Relaxed structures: NaS

Biaxial strain was applied to NaS in the (0001) plane. Positive strain is tensile. The atoms and the rest of the lattice relaxed, so that the only stress is the imposed one.

NaS (P63/mmc), -0.5% biaxial strain in the (0001) plane, relaxed in PBEsol (VASP):
{"group": "P6_3/mmc", "cell": {"a": 4.433, "c": 10.063}, "sites": [["Na", "2a", 0, 0, 0], ["Na", "2c", "1/3", "2/3", 0.25], ["S", "4f", "1/3", "2/3", 0.6427]]}

NaS (P63/mmc), +0.5% biaxial strain in the (0001) plane, relaxed in PBEsol (VASP):
{"group": "P6_3/mmc", "cell": {"a": 4.478, "c": 10.017}, "sites": [["Na", "2a", 0, 0, 0], ["Na", "2c", "1/3", "2/3", 0.25], ["S", "4f", "1/3", "2/3", 0.6423]]}

NaS (P63/mmc), +1% biaxial strain in the (0001) plane, other dimensions held, relaxed in PBEsol (VASP):
{"group": "P6_3/mmc", "cell": {"a": 4.5, "c": 10.04}, "sites": [["Na", "2a", 0, 0, 0], ["Na", "2c", "1/3", "2/3", 0.25], ["S", "4f", "1/3", "2/3", 0.6425]]}
